Relaxed structures: GaAl7P4As4

One point defect at a time was put into GaAl7P4As4: P vacancy (site 1 of 4); Ga-on-As antisite (site 1 of 4); O interstitial. The perfect cell has 32 atoms. Its lattice was held, and the atoms relaxed.

GaAl7P4As4 (P1), relaxed in r2SCAN:
32
Lattice="0 -7.8875 0 8.583 -1.9719 -0.004 0.4469 1.9719 10.2348" pbc="T T T"
As 1.349 -5.916 0.302
As 1.349 -1.972 0.302
Al 5.386 -7.887 1.292
Al 5.386 -3.944 1.292
As 6.776 -5.915 1.616
As 6.776 -1.972 1.616
Al 2.177 -5.915 2.612
Al 2.177 -1.972 2.612
As 3.576 -7.887 2.932
As 3.576 -3.943 2.932
Ga 7.682 -5.915 3.898
Ga 7.682 -1.972 3.898
P 0.418 -5.915 4.206
P 0.418 -1.972 4.206
Al 4.551 -3.944 5.179
Al 4.551 0 5.179
P 5.88 -5.915 5.455
P 5.88 -1.972 5.455
Al 1.382 -5.916 6.384
Al 1.382 -1.972 6.384
P 2.707 -3.944 6.692
P 2.707 0 6.692
Al 6.85 -5.916 7.618
Al 6.85 -1.972 7.618
P 8.161 -7.888 7.939
P 8.161 -3.944 7.939
Al 3.604 -3.944 8.889
Al 3.604 0 8.889
As 5 -5.916 9.226
As 5 -1.972 9.226
Al 8.999 -7.888 10.164
Al 8.999 -3.944 10.164

GaAl7P4As4 (P1), relaxed in PBEsol:
32
Lattice="0 -7.8793 0 8.5705 -1.9698 -0.005 0.4451 1.9698 10.223" pbc="T T T"
As 1.348 -5.91 0.301
As 1.348 -1.97 0.301
Al 5.374 -7.879 1.291
Al 5.374 -3.939 1.291
As 6.766 -5.909 1.617
As 6.766 -1.969 1.617
Al 2.167 -5.909 2.613
Al 2.167 -1.969 2.613
As 3.566 -7.879 2.934
As 3.566 -3.939 2.934
Ga 7.67 -5.909 3.896
Ga 7.67 -1.969 3.896
P 0.41 -5.909 4.204
P 0.41 -1.969 4.204
Al 4.547 -3.939 5.177
Al 4.547 0 5.177
P 5.872 -5.909 5.446
P 5.872 -1.97 5.446
Al 1.383 -5.91 6.374
Al 1.383 -1.97 6.374
P 2.702 -3.94 6.681
P 2.702 0 6.681
Al 6.846 -5.91 7.604
Al 6.846 -1.97 7.604
P 8.152 -7.88 7.925
P 8.152 -3.94 7.925
Al 3.598 -3.94 8.875
Al 3.598 -0.001 8.875
As 4.996 -5.91 9.21
As 4.996 -1.97 9.21
Al 8.982 -7.88 10.148
Al 8.982 -3.94 10.148

A neutral P vacancy (site 1 of 4) in GaAl7P4As4 (P1), 32-atom cell, spin-polarized, relaxed in r2SCAN:
31
Lattice="0 -7.8875 0 8.583 -1.9719 -0.004 0.4469 1.9719 10.2348" pbc="T T T"
As 1.276 -1.81 0.233
As 1.372 -5.859 0.287
Al 5.37 -7.87 1.311
Al 5.387 -3.938 1.266
As 6.778 -1.954 1.536
As 6.781 -5.906 1.63
Al 2.161 -5.911 2.64
Al 2.146 -1.931 2.577
As 3.568 -3.926 2.925
As 3.573 -7.871 2.964
Ga 7.662 -1.999 3.846
Ga 7.66 -5.928 3.929
P 0.376 -5.944 4.241
P 0.412 -1.986 4.202
Al 4.534 -4.026 5.229
Al 4.562 -0.013 5.211
P 5.869 -2.012 5.438
P 5.947 -5.977 5.588
Al 1.393 -2.032 6.385
Al 1.214 -6.074 6.478
P 2.624 -4.066 6.714
P 2.697 -0.052 6.71
Al 7.024 -1.94 7.526
Al 6.992 -5.987 7.807
P 8.207 -3.95 7.962
Al 3.645 -3.907 8.86
Al 3.604 0.003 8.9
As 5.002 -5.908 9.244
As 5.099 -1.927 9.152
Al 8.858 -7.686 9.899
Al 0.451 -1.897 10.188

A neutral P vacancy (site 1 of 4) in GaAl7P4As4 (P1), 32-atom cell, spin-polarized, relaxed in PBEsol:
31
Lattice="0 -7.8793 0 8.5705 -1.9698 -0.005 0.4451 1.9698 10.223" pbc="T T T"
As 1.269 -1.785 0.225
As 1.379 -5.853 0.287
Al 5.362 -7.865 1.305
Al 5.377 -3.934 1.257
As 6.783 -1.952 1.511
As 6.775 -5.901 1.628
Al 2.13 -1.925 2.575
Al 2.146 -5.908 2.655
As 3.557 -3.919 2.924
As 3.568 -7.863 2.967
Ga 7.643 -1.998 3.838
Ga 7.644 -5.924 3.927
P 0.401 -1.985 4.202
P 0.36 -5.94 4.264
Al 4.52 -4.03 5.236
Al 4.554 -0.012 5.216
P 5.856 -2.015 5.436
P 5.942 -5.972 5.589
Al 1.396 -2.038 6.379
Al 1.161 -6.083 6.524
P 2.601 -4.083 6.711
P 2.683 -0.051 6.705
Al 7.058 -1.907 7.505
Al 7.006 -5.991 7.793
P 8.196 -3.944 7.95
Al 3.65 -3.898 8.841
Al 3.6 -0.003 8.888
As 5.115 -1.921 9.121
As 5.005 -5.906 9.222
Al 8.839 -7.664 9.825
Al 0.457 -1.888 10.172

A neutral Ga-on-As antisite (site 1 of 4) in GaAl7P4As4 (P1), 32-atom cell, spin-polarized, relaxed in r2SCAN:
32
Lattice="0 -7.8875 0 8.583 -1.9719 -0.004 0.4469 1.9719 10.2348" pbc="T T T"
As 1.331 -5.899 0.311
As 1.335 -1.98 0.311
Al 5.382 -3.9 1.242
Al 5.372 -7.93 1.264
As 6.819 -1.97 1.636
Ga 6.818 -5.916 1.695
Al 2.17 -5.907 2.626
Al 2.171 -1.983 2.624
As 3.577 -7.885 2.926
As 3.598 -3.949 2.926
Ga 7.664 -5.925 3.928
Ga 7.714 -1.972 3.932
P 0.436 -5.918 4.241
P 0.429 -1.977 4.221
Al 4.553 -7.881 5.179
Al 4.564 -3.952 5.185
P 5.878 -1.968 5.444
P 5.873 -5.922 5.498
Al 1.392 -5.92 6.398
Al 1.397 -1.969 6.368
P 2.71 -3.942 6.692
P 2.707 -0.003 6.69
Al 6.835 -5.926 7.636
Al 6.843 -1.96 7.602
P 8.162 -7.888 7.946
P 8.144 -3.942 7.876
Al 3.594 -3.938 8.889
Al 3.578 -0.003 8.875
As 4.973 -5.925 9.227
As 4.985 -1.959 9.198
Al 8.98 -3.938 10.063
Al 9.008 -7.885 10.159

A neutral Ga-on-As antisite (site 1 of 4) in GaAl7P4As4 (P1), 32-atom cell, spin-polarized, relaxed in PBEsol (doubtful):
32
Lattice="0 -7.8793 0 8.5705 -1.9698 -0.005 0.4451 1.9698 10.223" pbc="T T T"
As 1.321 -5.874 0.309
As 1.334 -1.984 0.305
Al 5.39 -3.896 1.249
Al 5.368 -7.929 1.283
As 6.828 -1.969 1.644
Ga 6.846 -5.92 1.68
Al 2.152 -5.898 2.624
Al 2.157 -1.99 2.618
As 3.559 -7.879 2.927
As 3.598 -3.95 2.927
Ga 7.617 -5.92 3.933
Ga 7.71 -1.971 3.938
P 0.419 -5.902 4.238
P 0.414 -1.987 4.209
Al 4.56 -3.947 5.186
Al 4.541 0.005 5.175
P 5.867 -1.963 5.433
P 5.852 -5.919 5.509
Al 1.403 -1.97 6.343
Al 1.392 -5.912 6.386
P 2.707 -3.938 6.686
P 2.7 -0.003 6.68
Al 6.83 -5.92 7.635
Al 6.839 -1.956 7.584
P 8.134 -3.937 7.831
P 8.154 -7.879 7.932
Al 3.589 -3.931 8.882
Al 3.575 -0.002 8.862
As 4.973 -5.915 9.232
As 4.991 -1.956 9.192
Al 8.929 -3.923 10.026
Al 9.005 -7.873 10.139

A neutral O interstitial in GaAl7P4As4 (P1), 32-atom cell, relaxed in r2SCAN:
33
Lattice="0 -7.8875 0 8.583 -1.9719 -0.004 0.4469 1.9719 10.2348" pbc="T T T"
As 1.314 -1.966 0.31
As 1.228 -5.913 0.467
Al 5.358 -3.939 1.245
Al 5.375 -7.883 1.258
As 6.744 -5.904 1.615
As 6.735 -1.974 1.619
Al 2.182 -1.96 2.608
Al 2.216 -5.916 2.682
As 3.591 -7.893 2.914
As 3.585 -3.926 2.891
Ga 7.757 -5.951 3.855
Ga 7.733 -1.935 3.858
P 0.472 -5.919 4.234
P 0.424 -1.963 4.189
Al 4.845 -3.948 4.969
Al 4.557 -7.876 5.15
P 5.987 -5.972 5.38
P 5.958 -1.914 5.4
O 3.756 -4.067 6.265
Al 1.27 -1.903 6.414
Al 1.225 -5.968 6.479
P 2.689 0.02 6.682
P 2.352 -3.942 7.01
Al 6.782 -5.901 7.605
Al 6.747 -1.993 7.627
P 8.022 -7.909 8.014
P 8.076 -3.93 7.974
Al 3.552 0.011 8.891
Al 3.448 -3.941 9.093
As 4.923 -5.889 9.211
As 4.899 -1.988 9.211
Al 8.953 -3.927 10.183
Al 8.946 -0.009 10.197

A neutral O interstitial in GaAl7P4As4 (P1), 32-atom cell, relaxed in PBEsol:
33
Lattice="0 -7.8793 0 8.5705 -1.9698 -0.005 0.4451 1.9698 10.223" pbc="T T T"
As 1.315 -1.961 0.303
As 1.215 -5.906 0.48
Al 5.367 -7.872 1.246
Al 5.339 -3.934 1.248
As 6.735 -5.893 1.612
As 6.721 -1.973 1.62
Al 2.169 -1.949 2.603
Al 2.21 -5.913 2.69
As 3.589 -7.885 2.909
As 3.566 -3.916 2.899
Ga 7.755 -5.945 3.842
Ga 7.714 -1.932 3.852
P 0.464 -5.917 4.234
P 0.413 -1.956 4.18
Al 4.84 -3.945 4.97
Al 4.554 -7.859 5.145
P 5.989 -5.966 5.362
P 5.943 -1.907 5.395
O 3.78 -4.122 6.303
Al 1.284 -1.892 6.39
Al 1.214 -5.96 6.475
P 2.687 0.031 6.667
P 2.345 -3.936 7.003
Al 6.776 -5.892 7.585
Al 6.741 -1.998 7.615
P 8 -7.903 8.005
P 8.078 -3.931 7.951
Al 3.55 0.014 8.874
Al 3.432 -3.935 9.09
As 4.918 -5.875 9.189
As 4.892 -1.989 9.198
Al 8.937 -3.919 10.162
Al 8.927 -0.01 10.18
